Relaxed structures: BaPt4In6

Films of BaPt4In6 were cut with (001) or (100) faces. Each has the bulk's composition, and bare surfaces. Indices refer to the conventional cell of the ordered crystal (I-42m). The in-plane lattice was held at the bulk's, and all atoms relaxed.

BaPt4In6 (I-42m), relaxed in PBEsol:
{"group": "I-42m", "cell": {"a": 7.054, "c": 9.954}, "sites": [["Ba", "2a", 0, 0, 0], ["In", "4c", 0, 0.5, 0], ["In", "8i", 0.1781, 0.1781, 0.7039], ["Pt", "8i", 0.1706, 0.1706, 0.4215]]}

The (001) surface of BaPt4In6 (I-42m), 10.0 Å film, relaxed in r2SCAN:
22
Lattice="7.1137 0 0 0 7.1137 0 0 0 22.0376" pbc="T T F"
In 6.043 1.07 6.421
In 1.07 6.043 6.421
Ba 3.557 3.557 7.605
Pt 1.262 1.262 7.977
Pt 5.851 5.851 7.977
In 3.557 0 8.513
In 0 3.557 8.513
Pt 5.825 1.289 9.297
Pt 1.289 5.825 9.297
In 1.127 1.127 10.696
In 5.987 5.987 10.696
In 4.684 2.43 11.342
In 2.43 4.684 11.342
Pt 2.268 2.268 12.74
Pt 4.845 4.845 12.74
In 3.557 0 13.525
In 0 3.557 13.525
Pt 4.819 2.294 14.06
Pt 2.294 4.819 14.06
Ba 0 0 14.432
In 2.486 2.486 15.616
In 4.627 4.627 15.616

The (001) surface of BaPt4In6 (I-42m), 10.0 Å film, relaxed in PBEsol:
22
Lattice="7.0538 0 0 0 7.0538 0 0 0 22.0376" pbc="T T F"
In 5.979 1.074 6.417
In 1.074 5.979 6.417
Ba 3.527 3.527 7.829
Pt 1.249 1.249 7.969
Pt 5.804 5.804 7.969
In 3.527 0 8.502
In 0 3.527 8.502
Pt 5.791 1.263 9.29
Pt 1.263 5.791 9.29
In 1.14 1.14 10.689
In 5.914 5.914 10.689
In 4.667 2.387 11.348
In 2.387 4.667 11.348
Pt 2.264 2.264 12.748
Pt 4.79 4.79 12.748
In 3.527 0 13.536
In 0 3.527 13.536
Pt 4.776 2.278 14.069
Pt 2.278 4.776 14.069
Ba 0 0 14.209
In 2.452 2.452 15.62
In 4.601 4.601 15.62

The (100) surface of BaPt4In6 (I-42m), 10.6 Å film, relaxed in r2SCAN:
33
Lattice="7.1137 0 0 0 9.9959 0 0 0 22.5668" pbc="T T F"
In 2.264 1.766 6.368
In 4.85 8.229 6.368
Pt 4.769 0.934 6.747
Pt 2.344 9.062 6.747
Ba 3.557 4.998 7.386
In 0 0 7.567
In 0 4.998 7.633
Pt 2.24 0.772 9.021
Pt 4.874 9.224 9.021
In 4.721 2.054 9.142
In 2.393 7.942 9.142
In 1.239 3.022 10.001
Pt 5.852 4.235 10.012
Pt 1.262 5.761 10.012
In 5.875 6.974 10.001
Ba 0 0 11.283
In 3.557 0 11.283
In 3.557 4.998 11.283
In 5.875 3.022 12.566
Pt 1.262 4.235 12.554
Pt 5.852 5.761 12.554
In 1.239 6.974 12.566
In 2.393 2.054 13.425
In 4.721 7.942 13.425
Pt 4.874 0.772 13.545
Pt 2.24 9.224 13.545
In 0 4.998 14.933
In 0 0 14.999
Ba 3.557 4.998 15.181
Pt 2.344 0.934 15.819
Pt 4.769 9.062 15.819
In 4.85 1.766 16.198
In 2.264 8.229 16.198

The (100) surface of BaPt4In6 (I-42m), 10.6 Å film, relaxed in PBEsol:
33
Lattice="7.0538 0 0 0 9.9544 0 0 0 22.5668" pbc="T T F"
In 2.213 1.875 6.457
In 4.841 8.079 6.457
Pt 4.676 0.862 6.777
Pt 2.377 9.093 6.777
Ba 3.527 4.977 7.533
In 0 0 7.58
In 0 4.977 7.632
Pt 2.241 0.759 9.033
Pt 4.812 9.195 9.033
In 4.722 2.047 9.143
In 2.332 7.907 9.143
In 1.245 2.993 10
Pt 5.823 4.225 10.036
Pt 1.231 5.729 10.036
In 5.809 6.962 10
Ba 0 0 11.283
In 3.527 0 11.283
In 3.527 4.977 11.283
Pt 1.231 4.225 12.531
Pt 5.823 5.729 12.531
In 5.809 2.993 12.566
In 1.245 6.962 12.566
In 2.332 2.047 13.424
In 4.722 7.907 13.424
Pt 4.812 0.759 13.534
Pt 2.241 9.195 13.534
In 0 4.977 14.935
In 0 0 14.987
Ba 3.527 4.977 15.034
Pt 2.377 0.862 15.79
Pt 4.676 9.093 15.79
In 4.841 1.875 16.11
In 2.213 8.079 16.11
